Relaxed structures: CoPSe

One point defect at a time was put into CoPSe: Co-on-P antisite; Se vacancy; Co-on-Se antisite. The perfect cell has 48 atoms. Its lattice was held, and the atoms relaxed.

CoPSe (P213), relaxed in r2SCAN+rVV10:
{"group": "P2_13", "cell": {"a": 5.566}, "sites": [["Co", "4a", 0.0112, 0.5112, 0.9888], ["P", "4a", 0.1184, 0.3816, 0.6184], ["Se", "4a", 0.1202, 0.1202, 0.1202]]}

A neutral Co-on-P antisite in CoPSe (P213), 48-atom cell, relaxed in r2SCAN:
{"group": "R3", "cell": {"a": 15.792, "c": 9.67}, "sites": [["Co", "3a", 0, 0, 0.2613], ["Co", "3a", 0, 0, 0.8727], ["Co", "9b", 0.0041, 0.2576, 0.2456], ["Co", "9b", 0.0041, 0.7583, 0.2461], ["Co", "9b", 0.0765, 0.9091, 0.911], ["Co", "9b", 0.1667, 0.3335, 0.5943], ["Co", "9b", 0.1706, 0.0913, 0.581], ["P", "9b", 0.0045, 0.878, 0.3785], ["P", "9b", 0.0048, 0.3774, 0.377], ["P", "9b", 0.0401, 0.8279, 0.71], ["P", "9b", 0.1666, 0.3334, 0.2014], ["P", "9b", 0.1705, 0.7105, 0.7096], ["Se", "3a", 0, 0, 0.6421], ["Se", "9b", 0.0427, 0.7067, 0.4561], ["Se", "9b", 0.043, 0.2062, 0.4567], ["Se", "9b", 0.1252, 0.0032, 0.1202], ["Se", "9b", 0.164, 0.4575, 0.4571], ["Se", "9b", 0.1675, 0.8322, 0.9632]]}

A neutral Co-on-P antisite in CoPSe (P213), 48-atom cell, relaxed in PBEsol:
{"group": "R3", "cell": {"a": 15.613, "c": 9.561}, "sites": [["Co", "3a", 0, 0, 0.2613], ["Co", "3a", 0, 0, 0.875], ["Co", "9b", 0.0039, 0.2573, 0.2456], ["Co", "9b", 0.004, 0.7581, 0.2462], ["Co", "9b", 0.0766, 0.9092, 0.9106], ["Co", "9b", 0.1667, 0.3336, 0.5938], ["Co", "9b", 0.1706, 0.0911, 0.5811], ["P", "9b", 0.0031, 0.8773, 0.3782], ["P", "9b", 0.0034, 0.3767, 0.3763], ["P", "9b", 0.0409, 0.8291, 0.7089], ["P", "9b", 0.1666, 0.3334, 0.2033], ["P", "9b", 0.1692, 0.7099, 0.7091], ["Se", "3a", 0, 0, 0.6425], ["Se", "9b", 0.042, 0.7075, 0.4568], ["Se", "9b", 0.0422, 0.207, 0.4574], ["Se", "9b", 0.1243, 0.0016, 0.121], ["Se", "9b", 0.1655, 0.4583, 0.4578], ["Se", "9b", 0.1674, 0.8322, 0.9608]]}

A neutral Co-on-P antisite in CoPSe (P213), 48-atom cell, relaxed in r2SCAN+rVV10:
{"group": "R3", "cell": {"a": 15.742, "c": 9.64}, "sites": [["Co", "3a", 0, 0, 0.2611], ["Co", "3a", 0, 0, 0.8732], ["Co", "9b", 0.004, 0.2574, 0.2456], ["Co", "9b", 0.004, 0.7582, 0.2461], ["Co", "9b", 0.0766, 0.9093, 0.9111], ["Co", "9b", 0.1667, 0.3335, 0.5941], ["Co", "9b", 0.1705, 0.0912, 0.581], ["P", "9b", 0.0043, 0.8779, 0.3784], ["P", "9b", 0.0046, 0.3773, 0.3769], ["P", "9b", 0.0402, 0.8281, 0.7099], ["P", "9b", 0.1666, 0.3334, 0.2016], ["P", "9b", 0.1703, 0.7104, 0.7095], ["Se", "3a", 0, 0, 0.642], ["Se", "9b", 0.0427, 0.7068, 0.4562], ["Se", "9b", 0.0429, 0.2063, 0.4568], ["Se", "9b", 0.1251, 0.003, 0.1203], ["Se", "9b", 0.1642, 0.4576, 0.4572], ["Se", "9b", 0.1675, 0.8323, 0.9629]]}

A neutral Se vacancy in CoPSe (P213), 48-atom cell, relaxed in r2SCAN:
{"group": "R3", "cell": {"a": 15.792, "c": 9.67}, "sites": [["Co", "3a", 0, 0, 0.2644], ["Co", "9b", 0.0037, 0.2572, 0.2466], ["Co", "9b", 0.0044, 0.7582, 0.2475], ["Co", "9b", 0.0753, 0.9127, 0.9089], ["Co", "9b", 0.1666, 0.3336, 0.5955], ["Co", "9b", 0.1748, 0.0924, 0.5821], ["P", "3a", 0, 0, 0.8397], ["P", "9b", 0.0016, 0.5003, 0.8684], ["P", "9b", 0.0039, 0.3769, 0.3782], ["P", "9b", 0.0045, 0.8787, 0.3826], ["P", "9b", 0.0395, 0.8294, 0.7099], ["P", "9b", 0.1717, 0.7102, 0.7102], ["Se", "9b", 0.0432, 0.2065, 0.4591], ["Se", "9b", 0.0436, 0.7065, 0.4574], ["Se", "9b", 0.125, 0.003, 0.1223], ["Se", "9b", 0.1626, 0.4556, 0.4572], ["Se", "9b", 0.1667, 0.8328, 0.9634]]}

A neutral Se vacancy in CoPSe (P213), 48-atom cell, relaxed in PBEsol:
{"group": "R3", "cell": {"a": 15.613, "c": 9.561}, "sites": [["Co", "3a", 0, 0, 0.2634], ["Co", "9b", 0.0033, 0.2572, 0.246], ["Co", "9b", 0.0039, 0.7577, 0.2465], ["Co", "9b", 0.0746, 0.9142, 0.9094], ["Co", "9b", 0.1666, 0.3338, 0.5941], ["Co", "9b", 0.1749, 0.0924, 0.5797], ["P", "3a", 0, 0, 0.8758], ["P", "9b", 0.0022, 0.5009, 0.8702], ["P", "9b", 0.0029, 0.3765, 0.3769], ["P", "9b", 0.0032, 0.8779, 0.3815], ["P", "9b", 0.04, 0.8318, 0.7058], ["P", "9b", 0.1703, 0.7102, 0.71], ["Se", "9b", 0.0005, 0.5005, 0.6268], ["Se", "9b", 0.0422, 0.2072, 0.4589], ["Se", "9b", 0.0434, 0.707, 0.4572], ["Se", "9b", 0.1252, 0.0018, 0.1252], ["Se", "9b", 0.1648, 0.4567, 0.456]]}

A neutral Se vacancy in CoPSe (P213), 48-atom cell, relaxed in r2SCAN+rVV10:
{"group": "R3", "cell": {"a": 15.742, "c": 9.64}, "sites": [["Co", "3a", 0, 0, 0.2641], ["Co", "9b", 0.0037, 0.2571, 0.2466], ["Co", "9b", 0.0043, 0.7581, 0.2476], ["Co", "9b", 0.0755, 0.9127, 0.909], ["Co", "9b", 0.1666, 0.3336, 0.5953], ["Co", "9b", 0.1742, 0.092, 0.5824], ["P", "3a", 0, 0, 0.8388], ["P", "9b", 0.0014, 0.5002, 0.8688], ["P", "9b", 0.0037, 0.3768, 0.3781], ["P", "9b", 0.0043, 0.8786, 0.3825], ["P", "9b", 0.0397, 0.8297, 0.7098], ["P", "9b", 0.1715, 0.7101, 0.7101], ["Se", "9b", 0.0431, 0.2066, 0.4591], ["Se", "9b", 0.0435, 0.7066, 0.4575], ["Se", "9b", 0.1249, 0.0028, 0.1223], ["Se", "9b", 0.1628, 0.4557, 0.4574], ["Se", "9b", 0.1667, 0.8328, 0.9632]]}

A neutral Co-on-Se antisite in CoPSe (P213), 48-atom cell, spin-polarized, relaxed in r2SCAN:
{"group": "R3", "cell": {"a": 15.792, "c": 9.67}, "sites": [["Co", "3a", 0, 0, 0.2706], ["Co", "3a", 0, 0, 0.5884], ["Co", "9b", 0.003, 0.2564, 0.247], ["Co", "9b", 0.0034, 0.7582, 0.248], ["Co", "9b", 0.0751, 0.9131, 0.9083], ["Co", "9b", 0.1665, 0.3338, 0.596], ["Co", "9b", 0.176, 0.0936, 0.5829], ["P", "3a", 0, 0, 0.8362], ["P", "9b", 0.0037, 0.3766, 0.3787], ["P", "9b", 0.0039, 0.5017, 0.869], ["P", "9b", 0.0049, 0.8786, 0.387], ["P", "9b", 0.0394, 0.8293, 0.7103], ["P", "9b", 0.1719, 0.7103, 0.7109], ["Se", "9b", 0.0009, 0.5007, 0.6309], ["Se", "9b", 0.0424, 0.2075, 0.4598], ["Se", "9b", 0.0432, 0.7061, 0.4582], ["Se", "9b", 0.1248, 0.0033, 0.1239], ["Se", "9b", 0.1626, 0.4555, 0.4574]]}

A neutral Co-on-Se antisite in CoPSe (P213), 48-atom cell, spin-polarized, relaxed in PBEsol:
{"group": "R3", "cell": {"a": 15.613, "c": 9.561}, "sites": [["Co", "3a", 0, 0, 0.2648], ["Co", "3a", 0, 0, 0.625], ["Co", "9b", 0.0031, 0.2568, 0.2464], ["Co", "9b", 0.0033, 0.7576, 0.2472], ["Co", "9b", 0.0756, 0.9129, 0.9104], ["Co", "9b", 0.1665, 0.3335, 0.5942], ["Co", "9b", 0.1713, 0.0908, 0.5816], ["P", "3a", 0, 0, 0.8517], ["P", "9b", 0.0021, 0.5009, 0.8709], ["P", "9b", 0.0029, 0.3763, 0.3768], ["P", "9b", 0.0036, 0.8781, 0.3816], ["P", "9b", 0.0405, 0.832, 0.7082], ["P", "9b", 0.1702, 0.7098, 0.7101], ["Se", "9b", 0.0001, 0.5002, 0.6283], ["Se", "9b", 0.0423, 0.2077, 0.4584], ["Se", "9b", 0.043, 0.7069, 0.4574], ["Se", "9b", 0.1247, 0.0016, 0.1238], ["Se", "9b", 0.1644, 0.4566, 0.4575]]}

A neutral Co-on-Se antisite in CoPSe (P213), 48-atom cell, spin-polarized, relaxed in r2SCAN+rVV10:
{"group": "R3", "cell": {"a": 15.742, "c": 9.64}, "sites": [["Co", "3a", 0, 0, 0.2704], ["Co", "3a", 0, 0, 0.5873], ["Co", "9b", 0.0029, 0.2563, 0.2471], ["Co", "9b", 0.0034, 0.758, 0.2482], ["Co", "9b", 0.0752, 0.9132, 0.9086], ["Co", "9b", 0.1666, 0.3338, 0.5958], ["Co", "9b", 0.1757, 0.0933, 0.5829], ["P", "3a", 0, 0, 0.8361], ["P", "9b", 0.0036, 0.3766, 0.3786], ["P", "9b", 0.0038, 0.5017, 0.8694], ["P", "9b", 0.0047, 0.8784, 0.3867], ["P", "9b", 0.0395, 0.8296, 0.7102], ["P", "9b", 0.1717, 0.7102, 0.7109], ["Se", "9b", 0.0009, 0.5007, 0.6307], ["Se", "9b", 0.0424, 0.2076, 0.4598], ["Se", "9b", 0.0431, 0.7062, 0.4583], ["Se", "9b", 0.1246, 0.0031, 0.124], ["Se", "9b", 0.1628, 0.4556, 0.4576]]}
